Computed properties of Sr3In3Si2TaO14 (P321)

This crystal was modelled from Sr3Ga3Si2TaO14 (P321) by replacing Ga by In.

We optimised the atoms and lattice with plane-wave PBEsol, keeping the symmetry. We then ran the hybrid HSE06 on the result. For comparison we relaxed it with the machine-learned potential SevenNet-l3i5+D3(BJ).

Computing times, on virtual CPUs of a shared Intel Xeon (Granite Rapids) server
Method | k-points | One run
PBEsol | 3×3×4 | 50 s on 1 CPU
r2SCAN | 3×3×4 | 1.8 min on 1 CPU
HSE06 | 2×2×2 | 3.7 min on 1 CPU
SevenNet-l3i5+D3(BJ) | n/a | 1 s on 1 CPU
One run is the wall time to compute the 23-atom cell from scratch, at fixed geometry with those k-points, plus any analysis of its bands, orbitals and charges, which differs between methods.

A machine-learned potential finds that this structure, once disturbed, distorts and gains at least 6 meV per atom.

Property | PBEsol | HSE06 | SevenNet-l3i5+D3(BJ)
Band gap (eV) | 2.94 | 4.68 | n/a
Formation energy (eV/atom) | −2.578 | n/a | −2.593
Volume per atom (Å³) | 14.32 | n/a | 14.62
Harmonic-mean electron mass (m_e) | 0.456 | n/a | n/a
Highest TO phonon at Γ (cm⁻¹) | 945 | n/a | 931

In PBEsol the gap is indirect; the valence edge is mainly O p; the conduction edge is mainly In s, O s and Ta d.

At 0 K, PBEsol finds it unstable against strain.

data_Sr3In3Si2TaO14
_symmetry_space_group_name_H-M 'P321'
_symmetry_Int_Tables_number 150
_cell_length_a 8.47
_cell_length_b 8.47
_cell_length_c 5.301
_cell_angle_alpha 90
_cell_angle_beta 90
_cell_angle_gamma 120
loop_
_atom_site_label
_atom_site_fract_x
_atom_site_fract_y
_atom_site_fract_z
O1 0.0567 0.2086 0.2279
O2 0.4826 0.3192 0.3078
O3 0.3333 0.6667 0.2546
Si1 0.6667 0.3333 0.4408
In1 0 0.7577 0.5
Sr1 0 0.4272 0
Ta1 0 0 0

Sr has 8 O at 2.45 to 2.99 Å; Ta has 6 O at 1.99 Å; In has 4 O at 2.05 to 2.07 Å.